Relaxed structures: GeSb2Te4

Biaxial strain was applied to a sheet of GeSb2Te4 in its plane. Positive strain is tensile. Only the atoms relaxed in the strained cells.

A sheet of GeSb2Te4, relaxed in MS2 (GPAW):
7
Lattice="4.1753 0 0 -2.0876 3.6159 0 0 0 24.0107" pbc="T T F"
Te 0 0 6.586
Ge 2.088 1.205 7.984
Te 0 2.411 9.999
Sb 0 0 11.751
Te 2.088 1.205 13.752
Sb 0 2.411 15.743
Te 0 0 17.46

A sheet of GeSb2Te4, -0.75% biaxial strain in its plane, relaxed in PBEsol (VASP):
7
Lattice="4.1592 0 0 -2.0796 3.602 0 0 0 24.0107" pbc="T T F"
Te 0 0 6.514
Ge 2.08 1.201 7.931
Te 0 2.401 9.988
Sb 0 0 11.759
Te 2.08 1.201 13.775
Sb 0 2.401 15.786
Te 0 0 17.523

A sheet of GeSb2Te4, -0.75% biaxial strain in its plane, relaxed in PBE (GPAW):
7
Lattice="4.2252 0 0 -2.1126 3.6591 0 0 0 24.0107" pbc="T T F"
Te 0 0 6.386
Ge 2.113 1.22 7.807
Te 0 2.439 10.024
Sb 0 0 11.786
Te 2.113 1.22 13.823
Sb 0 2.439 15.858
Te 0 0 17.592

A sheet of GeSb2Te4, -0.75% biaxial strain in its plane, relaxed in MS2 (GPAW):
7
Lattice="4.1439 0 0 -2.0719 3.5887 0 0 0 24.0107" pbc="T T F"
Te 0 0 6.552
Ge 2.072 1.196 7.962
Te 0 2.392 9.982
Sb 0 0 11.749
Te 2.072 1.196 13.763
Sb 0 2.392 15.769
Te 0 0 17.499

A sheet of GeSb2Te4, +0.75% biaxial strain in its plane, relaxed in MS2 (GPAW):
7
Lattice="4.2065 0 0 -2.1033 3.6429 0 0 0 24.0107" pbc="T T F"
Te 0 0 6.62
Ge 2.103 1.214 8.007
Te 0 2.429 10.016
Sb 0 0 11.753
Te 2.103 1.214 13.741
Sb 0 2.429 15.718
Te 0 0 17.421

A sheet of GeSb2Te4, +1.5% biaxial strain in its plane, relaxed in MS2 (GPAW):
7
Lattice="4.2378 0 0 -2.1189 3.6701 0 0 0 24.0107" pbc="T T F"
Te 0 0 6.654
Ge 2.119 1.223 8.029
Te 0 2.447 10.033
Sb 0 0 11.754
Te 2.119 1.223 13.73
Sb 0 2.447 15.693
Te 0 0 17.383
